Relaxed structures: CoNiGe2

Films of CoNiGe2 with (010) faces were cut to different thicknesses. Each has the bulk's composition, and bare surfaces. Indices refer to the conventional cell of the ordered crystal (Pmn21). The in-plane lattice was held at the bulk's, and all atoms relaxed.

The (010) surface of CoNiGe2 (Pmn21), 5.3 Å film, relaxed in PBEsol (VASP):
8
Lattice="5.8609 0 0 0 3.3358 0 0 0 17.6347" pbc="T T F"
Ge 0.498 1.668 6.557
Ni 4.049 1.668 7.463
Co 1.827 0 7.575
Ge 5.348 0 8.46
Ge 2.417 1.668 9.175
Co 4.758 1.668 10.06
Ni 1.118 0 10.172
Ge 3.428 0 11.077

The (010) surface of CoNiGe2 (Pmn21), 10.5 Å film, relaxed in PBEsol (VASP):
16
Lattice="5.8609 0 0 0 3.3358 0 0 0 22.9093" pbc="T T F"
Ge 0.513 1.668 6.576
Ni 4.081 1.668 7.449
Co 1.845 0 7.569
Ge 5.355 0 8.461
Ge 2.458 1.668 9.113
Co 4.703 1.668 10.107
Ni 1.1 0 10.155
Ge 3.389 0 11.134
Ge 0.458 1.668 11.775
Co 1.773 0 12.802
Ni 4.031 1.668 12.755
Ge 5.388 0 13.797
Ge 2.424 1.668 14.448
Co 4.775 1.668 15.34
Ni 1.15 0 15.46
Ge 3.444 0 16.333

The (010) surface of CoNiGe2 (Pmn21), 15.8 Å film, relaxed in PBEsol (VASP):
24
Lattice="5.8609 0 0 0 3.3358 0 0 0 28.1839" pbc="T T F"
Ge 0.524 1.668 6.584
Ni 4.09 1.668 7.453
Co 1.86 0 7.565
Ge 5.362 0 8.466
Ge 2.462 1.668 9.11
Co 4.707 1.668 10.115
Ni 1.109 0 10.156
Ge 3.391 0 11.132
Ge 0.467 1.668 11.77
Ni 4.047 1.668 12.738
Co 1.771 0 12.805
Ge 5.375 0 13.792
Ge 2.445 1.668 14.392
Ni 1.116 0 15.445
Co 4.701 1.668 15.379
Ge 3.398 0 16.414
Ge 0.46 1.668 17.052
Ni 4.039 1.668 18.028
Co 1.777 0 18.069
Ge 5.393 0 19.074
Ge 2.431 1.668 19.718
Co 4.79 1.668 20.619
Ni 1.16 0 20.731
Ge 3.454 0 21.6
